Relaxed structures: BaAgZn2

One point defect at a time was put into BaAgZn2: Zn vacancy (site 1 of 2); Zn-on-Ag antisite. The perfect cell has 32 atoms. Its lattice was held, and the atoms relaxed.

A neutral Zn vacancy (site 1 of 2) in BaAgZn2 (R3m), 32-atom cell, relaxed in r2SCAN:
{"group": "R3m", "cell": {"a": 9.024, "c": 34.887}, "sites": [["Ag", "3a", 0, 0, 0.0994], ["Ag", "3a", 0, 0, 0.5959], ["Ag", "9b", 0.1668, 0.3335, 0.9295], ["Ag", "9b", 0.1723, 0.3446, 0.4291], ["Ba", "3a", 0, 0, 0.499], ["Ba", "3a", 0, 0, 0.9997], ["Ba", "9b", 0.0007, 0.5003, 0.0009], ["Ba", "9b", 0.167, 0.334, 0.834], ["Zn", "3a", 0, 0, 0.2488], ["Zn", "3a", 0, 0, 0.4006], ["Zn", "3a", 0, 0, 0.9041], ["Zn", "9b", 0.0001, 0.5, 0.248], ["Zn", "9b", 0.1669, 0.3339, 0.2378], ["Zn", "9b", 0.1679, 0.3359, 0.0809], ["Zn", "9b", 0.1694, 0.3388, 0.7378]]}

A neutral Zn vacancy (site 1 of 2) in BaAgZn2 (R3m), 32-atom cell, relaxed in PBEsol:
{"group": "R3m", "cell": {"a": 8.953, "c": 34.153}, "sites": [["Ag", "3a", 0, 0, 0.4041], ["Ag", "3a", 0, 0, 0.901], ["Ag", "9b", 0.0002, 0.5001, 0.4037], ["Ag", "9b", 0.0111, 0.5055, 0.9041], ["Ba", "3a", 0, 0, 0.501], ["Ba", "3a", 0, 0, 0], ["Ba", "9b", 0.0005, 0.5002, 0.4997], ["Ba", "9b", 0.1672, 0.3345, 0.3328], ["Zn", "3a", 0, 0, 0.096], ["Zn", "3a", 0, 0, 0.5991], ["Zn", "3a", 0, 0, 0.751], ["Zn", "9b", 0.0002, 0.5001, 0.096], ["Zn", "9b", 0.0018, 0.5009, 0.596], ["Zn", "9b", 0.0023, 0.5011, 0.2517], ["Zn", "9b", 0.1667, 0.3334, 0.0848]]}

A neutral Zn-on-Ag antisite in BaAgZn2 (R3m), 32-atom cell, relaxed in r2SCAN:
{"group": "R3m", "cell": {"a": 9.024, "c": 34.887}, "sites": [["Ag", "3a", 0, 0, 0.0961], ["Ag", "9b", 0.1667, 0.3334, 0.9292], ["Ag", "9b", 0.167, 0.3339, 0.4293], ["Ba", "3a", 0, 0, 0.0001], ["Ba", "3a", 0, 0, 0.4981], ["Ba", "9b", 0.1667, 0.3334, 0.8339], ["Ba", "9b", 0.167, 0.3339, 0.3339], ["Zn", "3a", 0, 0, 0.2449], ["Zn", "3a", 0, 0, 0.4035], ["Zn", "3a", 0, 0, 0.5948], ["Zn", "3a", 0, 0, 0.7475], ["Zn", "3a", 0, 0, 0.9044], ["Zn", "9b", 0.0002, 0.5001, 0.7482], ["Zn", "9b", 0.0062, 0.5031, 0.2497], ["Zn", "9b", 0.1669, 0.3338, 0.7379], ["Zn", "9b", 0.1688, 0.3377, 0.238]]}

A neutral Zn-on-Ag antisite in BaAgZn2 (R3m), 32-atom cell, relaxed in PBEsol:
{"group": "R3m", "cell": {"a": 8.953, "c": 34.153}, "sites": [["Ag", "3a", 0, 0, 0.9038], ["Ag", "9b", 0.0002, 0.5001, 0.404], ["Ag", "9b", 0.0006, 0.5003, 0.9039], ["Ba", "3a", 0, 0, 0.0002], ["Ba", "3a", 0, 0, 0.5016], ["Ba", "9b", 0.0002, 0.5001, 0.4995], ["Ba", "9b", 0.0004, 0.5002, 0.9996], ["Zn", "3a", 0, 0, 0.096], ["Zn", "3a", 0, 0, 0.2525], ["Zn", "3a", 0, 0, 0.4045], ["Zn", "3a", 0, 0, 0.5967], ["Zn", "3a", 0, 0, 0.755], ["Zn", "9b", 0.0004, 0.5002, 0.5959], ["Zn", "9b", 0.0038, 0.5019, 0.0959], ["Zn", "9b", 0.1668, 0.3335, 0.5846], ["Zn", "9b", 0.1695, 0.339, 0.0834]]}
